Relaxed structures: Sc5Ga2Sn

In Sc5Ga2Sn, one Sn atom in 4 was replaced by Zn or Pb. All runs used one cell of 32 atoms, in which the atoms and the lattice relaxed.

Sc5Ga2Sn (Fmmm), relaxed in r2SCAN:
{"group": "Fmmm", "cell": {"a": 10.387, "b": 10.395, "c": 12.826}, "sites": [["Ga", "8g", 0.1336, 0, 0.5], ["Ga", "8h", 0, 0.1335, 0], ["Sc", "8e", 0.25, 0.25, 0], ["Sc", "16m", 0, 0.1603, 0.3563], ["Sc", "16n", 0.1605, 0, 0.1437], ["Sn", "8f", 0.25, 0.25, 0.25]]}

Sc5Ga2Sn (Fmmm), relaxed in PBEsol:
{"group": "Fmmm", "cell": {"a": 10.306, "b": 10.313, "c": 12.634}, "sites": [["Ga", "8g", 0.1335, 0, 0.5], ["Ga", "8h", 0, 0.1334, 0], ["Sc", "8e", 0.25, 0.25, 0], ["Sc", "16m", 0, 0.1604, 0.3552], ["Sc", "16n", 0.1606, 0, 0.1449], ["Sn", "8f", 0.25, 0.25, 0.25]]}

Sc5Ga2Sn (Fmmm), relaxed in r2SCAN+rVV10:
{"group": "Fmmm", "cell": {"a": 10.359, "b": 10.366, "c": 12.769}, "sites": [["Ga", "8g", 0.1334, 0, 0.5], ["Ga", "8h", 0, 0.1334, 0], ["Sc", "8e", 0.25, 0.25, 0], ["Sc", "16m", 0, 0.1603, 0.3559], ["Sc", "16n", 0.1605, 0, 0.1441], ["Sn", "8f", 0.25, 0.25, 0.25]]}

Zn substituting for Sn in Sc5Ga2Sn (Fmmm), 1 in 4, relaxed in r2SCAN:
{"group": "C222", "cell": {"a": 10.273, "b": 13.024, "c": 10.266}, "sites": [["Ga", "4k", 0.25, 0.25, 0.6215], ["Ga", "4k", 0.25, 0.25, 0.8807], ["Ga", "8l", 0.1202, 0.2476, 0.2495], ["Sc", "4g", 0, 0.2514, 0], ["Sc", "4h", 0, 0.2511, 0.5], ["Sc", "8l", 0.0844, 0.3957, 0.7577], ["Sc", "8l", 0.0885, 0.1054, 0.7503], ["Sc", "8l", 0.2425, 0.3966, 0.0856], ["Sc", "8l", 0.2498, 0.3935, 0.4128], ["Sn", "2a", 0, 0, 0], ["Sn", "2c", 0, 0.5, 0.5], ["Sn", "2d", 0, 0, 0.5], ["Zn", "2b", 0, 0.5, 0]]}

Zn substituting for Sn in Sc5Ga2Sn (Fmmm), 1 in 4, relaxed in PBEsol:
{"group": "C222", "cell": {"a": 10.206, "b": 12.798, "c": 10.2}, "sites": [["Ga", "4k", 0.25, 0.25, 0.6208], ["Ga", "4k", 0.25, 0.25, 0.8816], ["Ga", "8l", 0.1194, 0.2473, 0.2493], ["Sc", "4g", 0, 0.2513, 0], ["Sc", "4h", 0, 0.2507, 0.5], ["Sc", "8l", 0.0845, 0.3961, 0.7571], ["Sc", "8l", 0.0893, 0.1043, 0.7503], ["Sc", "8l", 0.2427, 0.3972, 0.0859], ["Sc", "8l", 0.2496, 0.3942, 0.4125], ["Sn", "2a", 0, 0, 0], ["Sn", "2c", 0, 0.5, 0.5], ["Sn", "2d", 0, 0, 0.5], ["Zn", "2b", 0, 0.5, 0]]}

Zn substituting for Sn in Sc5Ga2Sn (Fmmm), 1 in 4, relaxed in r2SCAN+rVV10:
{"group": "C222", "cell": {"a": 10.25, "b": 12.954, "c": 10.243}, "sites": [["Ga", "4k", 0.25, 0.25, 0.6213], ["Ga", "4k", 0.25, 0.25, 0.8808], ["Ga", "8l", 0.1201, 0.2476, 0.2495], ["Sc", "4g", 0, 0.2517, 0], ["Sc", "4h", 0, 0.251, 0.5], ["Sc", "8l", 0.0846, 0.3959, 0.7575], ["Sc", "8l", 0.0887, 0.1051, 0.7503], ["Sc", "8l", 0.2427, 0.3968, 0.0858], ["Sc", "8l", 0.2498, 0.3938, 0.4126], ["Sn", "2a", 0, 0, 0], ["Sn", "2c", 0, 0.5, 0.5], ["Sn", "2d", 0, 0, 0.5], ["Zn", "2b", 0, 0.5, 0]]}

Zn substituting for Sn in Sc5Ga2Sn (Fmmm), 1 in 4, relaxed in HSE06:
{"group": "C222", "cell": {"a": 10.29, "b": 13.1, "c": 10.258}, "sites": [["Ga", "4k", 0.25, 0.25, 0.6212], ["Ga", "4k", 0.25, 0.25, 0.881], ["Ga", "8l", 0.1194, 0.2477, 0.25], ["Sc", "4g", 0, 0.2516, 0], ["Sc", "4h", 0, 0.2513, 0.5], ["Sc", "8l", 0.0871, 0.3969, 0.7576], ["Sc", "8l", 0.0903, 0.1045, 0.7501], ["Sc", "8l", 0.2427, 0.3976, 0.0883], ["Sc", "8l", 0.2498, 0.1052, 0.4111], ["Sn", "2a", 0, 0, 0], ["Sn", "2c", 0, 0.5, 0.5], ["Sn", "2d", 0, 0, 0.5], ["Zn", "2b", 0, 0.5, 0]]}

Zn substituting for Sn in Sc5Ga2Sn (Fmmm), 1 in 4, relaxed in HSE12s:
{"group": "C222", "cell": {"a": 10.296, "b": 13.154, "c": 10.263}, "sites": [["Ga", "4k", 0.25, 0.25, 0.6213], ["Ga", "4k", 0.25, 0.25, 0.8807], ["Ga", "8l", 0.1196, 0.2476, 0.25], ["Sc", "4g", 0, 0.2506, 0], ["Sc", "4h", 0, 0.251, 0.5], ["Sc", "8l", 0.0868, 0.3965, 0.7572], ["Sc", "8l", 0.0902, 0.1044, 0.7499], ["Sc", "8l", 0.2429, 0.3972, 0.0879], ["Sc", "8l", 0.25, 0.1052, 0.4114], ["Sn", "2a", 0, 0, 0], ["Sn", "2c", 0, 0.5, 0.5], ["Sn", "2d", 0, 0, 0.5], ["Zn", "2b", 0, 0.5, 0]]}

Pb substituting for Sn in Sc5Ga2Sn (Fmmm), 1 in 4, relaxed in r2SCAN:
{"group": "C222", "cell": {"a": 10.389, "b": 12.86, "c": 10.399}, "sites": [["Ga", "4k", 0.25, 0.25, 0.616], ["Ga", "4k", 0.25, 0.25, 0.8835], ["Ga", "8l", 0.1162, 0.2502, 0.2501], ["Pb", "2b", 0, 0.5, 0], ["Sc", "4g", 0, 0.2484, 0], ["Sc", "4h", 0, 0.2498, 0.5], ["Sc", "8l", 0.0894, 0.1065, 0.7497], ["Sc", "8l", 0.0899, 0.393, 0.7489], ["Sc", "8l", 0.2492, 0.1071, 0.0901], ["Sc", "8l", 0.25, 0.3936, 0.4104], ["Sn", "2a", 0, 0, 0], ["Sn", "2c", 0, 0.5, 0.5], ["Sn", "2d", 0, 0, 0.5]]}

Pb substituting for Sn in Sc5Ga2Sn (Fmmm), 1 in 4, relaxed in PBEsol:
{"group": "C222", "cell": {"a": 10.312, "b": 12.665, "c": 10.319}, "sites": [["Ga", "4k", 0.25, 0.25, 0.616], ["Ga", "4k", 0.25, 0.25, 0.8834], ["Ga", "8l", 0.1162, 0.2502, 0.2502], ["Pb", "2b", 0, 0.5, 0], ["Sc", "4g", 0, 0.2482, 0], ["Sc", "4h", 0, 0.2499, 0.5], ["Sc", "8l", 0.0894, 0.1052, 0.7497], ["Sc", "8l", 0.09, 0.3942, 0.7487], ["Sc", "8l", 0.2491, 0.1059, 0.0902], ["Sc", "8l", 0.25, 0.3948, 0.4104], ["Sn", "2a", 0, 0, 0], ["Sn", "2c", 0, 0.5, 0.5], ["Sn", "2d", 0, 0, 0.5]]}

Pb substituting for Sn in Sc5Ga2Sn (Fmmm), 1 in 4, relaxed in r2SCAN+rVV10:
{"group": "C222", "cell": {"a": 10.363, "b": 12.795, "c": 10.371}, "sites": [["Ga", "4k", 0.25, 0.25, 0.6161], ["Ga", "4k", 0.25, 0.25, 0.8835], ["Ga", "8l", 0.1163, 0.2502, 0.2501], ["Pb", "2b", 0, 0.5, 0], ["Sc", "4g", 0, 0.2485, 0], ["Sc", "4h", 0, 0.2499, 0.5], ["Sc", "8l", 0.0895, 0.106, 0.7497], ["Sc", "8l", 0.09, 0.3935, 0.749], ["Sc", "8l", 0.2493, 0.1066, 0.0902], ["Sc", "8l", 0.25, 0.3941, 0.4103], ["Sn", "2a", 0, 0, 0], ["Sn", "2c", 0, 0.5, 0.5], ["Sn", "2d", 0, 0, 0.5]]}

Pb substituting for Sn in Sc5Ga2Sn (Fmmm), 1 in 4, relaxed in HSE06:
{"group": "C222", "cell": {"a": 10.345, "b": 12.887, "c": 10.479}, "sites": [["Ga", "4k", 0.25, 0.25, 0.6125], ["Ga", "4k", 0.25, 0.25, 0.887], ["Ga", "8l", 0.1169, 0.2502, 0.2502], ["Pb", "2b", 0, 0.5, 0], ["Sc", "4g", 0, 0.2487, 0], ["Sc", "4h", 0, 0.2498, 0.5], ["Sc", "8l", 0.0903, 0.1072, 0.7497], ["Sc", "8l", 0.0909, 0.3925, 0.7489], ["Sc", "8l", 0.2492, 0.1057, 0.093], ["Sc", "8l", 0.2499, 0.105, 0.4075], ["Sn", "2a", 0, 0, 0], ["Sn", "2c", 0, 0.5, 0.5], ["Sn", "2d", 0, 0, 0.5]]}

Pb substituting for Sn in Sc5Ga2Sn (Fmmm), 1 in 4, relaxed in HSE12s:
{"group": "C222", "cell": {"a": 10.391, "b": 12.926, "c": 10.44}, "sites": [["Ga", "4k", 0.25, 0.25, 0.6145], ["Ga", "4k", 0.25, 0.25, 0.885], ["Ga", "8l", 0.1158, 0.2501, 0.2501], ["Pb", "2b", 0, 0.5, 0], ["Sc", "4g", 0, 0.2488, 0], ["Sc", "4h", 0, 0.2498, 0.5], ["Sc", "8l", 0.0909, 0.1061, 0.7497], ["Sc", "8l", 0.0914, 0.3934, 0.7489], ["Sc", "8l", 0.2492, 0.1061, 0.0922], ["Sc", "8l", 0.25, 0.1055, 0.4083], ["Sn", "2a", 0, 0, 0], ["Sn", "2c", 0, 0.5, 0.5], ["Sn", "2d", 0, 0, 0.5]]}
